Crystal record: CaIr2In9 (P6/mmm)

This crystal was built from BaIr2In9 (P6/mmm) by replacing Ba by Ca.

r2SCAN: meta-GGA DFT (VASP), gave the structure
PBEsol: plane-wave DFT (VASP), relaxed for itself
MACE-MPA-0: machine-learned potential, relaxed for itself

Computing times, on virtual CPUs of a shared Intel Xeon server
Method | k-points | One run
r2SCAN (VASP) | 4×4×8 | 2.3 min on 6 CPUs
PBEsol (VASP) | 4×4×8 | 3.4 min on 2 CPUs
TM (VASP) | 4×4×8 | 27 min on 4 CPUs
MACE-MPA-0 | n/a | under 1 s on 1 CPU
One run is the wall time to compute the 12-atom cell from scratch, at fixed geometry with those k-points, plus any analysis of its bands, orbitals and charges, which differs between methods.

The density of states is a broadened average over interpolated bands, and can be 20% or more from the value at the Fermi level itself.

The crystal is hexagonal (P6/mmm). Its primitive cell in fractional coordinates:
a, b, c = 8.939, 8.939, 4.183 Å; α, β, γ = 90°, 90°, 120°
In 0.5 0 0
In 0.5 0.5 0
In 0 0.5 0
In 0.203 0.406 0.5
In 0.797 0.594 0.5
In 0.797 0.203 0.5
In 0.203 0.797 0.5
In 0.594 0.797 0.5
In 0.406 0.203 0.5
Ca 0 0 0
Ir 0.3333 0.6667 0
Ir 0.6667 0.3333 0

Method | Formation energy (eV/atom) | Volume per atom (Å³) | Bulk modulus (GPa) | Density of states within 0.4 eV of E_F (states/eV per atom)
r2SCAN | −0.291 | 24.12 | n/a | 0.28
PBEsol | −0.201 | 23.58 | n/a | 0.32
MACE-MPA-0 | −0.191 | 24.55 | 55 | n/a

It has no band gap in r2SCAN, and the states at the Fermi level are mainly Ir d and In p.

At 0 K, MACE-MPA-0 finds a vibration that is very soft or unstable.